Relaxed structures: SnHgSe2

In SnHgSe2, every Hg atom was replaced by Mg or Cd. Each began in the structure of SnHgSe2, and the atoms and the lattice relaxed within its symmetry.

SnHgSe2 (R-3m), unstable to distortion according to a learned potential, relaxed in PBEsol (Quantum ESPRESSO):
{"group": "R-3m", "cell": {"a": 4.11, "c": 19.903}, "sites": [["Hg", "3a", 0, 0, 0], ["Se", "6c", 0, 0, 0.2504], ["Sn", "3b", 0, 0, 0.5]]}

SnCdSe2 (R-3m), relaxed in PBEsol (Quantum ESPRESSO) (doubtful):
{"group": "R-3m", "cell": {"a": 4.122, "c": 19.763}, "sites": [["Cd", "3a", 0, 0, 0], ["Se", "6c", 0, 0, 0.2556], ["Sn", "3b", 0, 0, 0.5]]}

SnCdSe2 (R-3m), held on the lattice of SnHgSe2, relaxed in PBEsol (Quantum ESPRESSO):
{"group": "R-3m", "cell": {"a": 4.11, "c": 19.903}, "sites": [["Cd", "3a", 0, 0, 0], ["Se", "6c", 0, 0, 0.2556], ["Sn", "3b", 0, 0, 0.5]]}
